Computed properties of ScInSi2O7 (Imma)

ScInSi2O7 was built from In2Si2O7 (Fd-3m) by replacing 50% of the In by Sc in an ordered pattern.

VASP relaxed the cell in r2SCAN, with PBE PAW potentials (O, Si, Sc_sv, In_d), a 520 eV cutoff, Gaussian smearing of 0.02 eV. That geometry also served for the hybrid HSE06 (VASP). A copy was also relaxed with PBEsol (VASP).

Computing times, on virtual CPUs of a shared Intel Xeon server
Method | k-points | One run
r2SCAN (VASP) | 4×4×4 | 4 min on 4 CPUs
PBEsol (VASP) | 4×4×4 | 4.2 min on 1 CPU
rSCAN (VASP) | 4×4×4 | 3.9 min on 4 CPUs
HSE06 (VASP) | 2×2×2 | 8.1 min on 8 CPUs
DD-RSH-CAM (VASP) | 2×2×2 | 9.2 min on 8 CPUs
One run is the wall time to compute the 22-atom cell from scratch, at fixed geometry with those k-points, plus any analysis of its bands, orbitals and charges, which differs between methods. One run of DD-RSH-CAM (VASP) leaves out the run for its permittivity.

The crystal is orthorhombic, Imma (No. 74), with a = 6.584 Å, b = 6.690 Å, c = 9.358 Å. Its sites are O 4e (0, 1/4, 0.379), 4e (0, 1/4, 0.074), 16j (0.199, 0.556, 0.123), 4e (0, 1/4, 0.678); Si 4a (0, 0, 0), 4d (1/4, 1/4, 3/4); Sc 4b (0, 0, 1/2); In 4c (1/4, 1/4, 1/4). Sc has 8 O at 2.02 to 2.36 Å; In has 8 O at 2.04 to 2.39 Å; Si has 6 O at 1.78 to 1.81 Å.

At 0 K, PBEsol finds it unstable, with imaginary vibration at the zone centre (down to 93i cm⁻¹).

Band gap (eV): r2SCAN gives 3.46, HSE06 gives 4.59, PBEsol gives 2.75
Formation energy (eV/atom): r2SCAN gives −2.911, PBEsol gives −2.764
Volume per atom (Å³): r2SCAN gives 9.37, PBEsol gives 9.38
Bulk modulus (GPa): r2SCAN gives 264, PBEsol gives 252
Harmonic-mean electron mass (m_e): r2SCAN gives 0.489, PBEsol gives 0.431
Harmonic-mean hole mass (m_e): r2SCAN gives 1.14, PBEsol gives 1.10

In r2SCAN the gap is indirect; the valence edge is mainly O p; the conduction edge is mainly In s and Sc d. The hybrid DD-RSH-CAM in the program VASP disagrees on the band gap, giving 5.94 eV.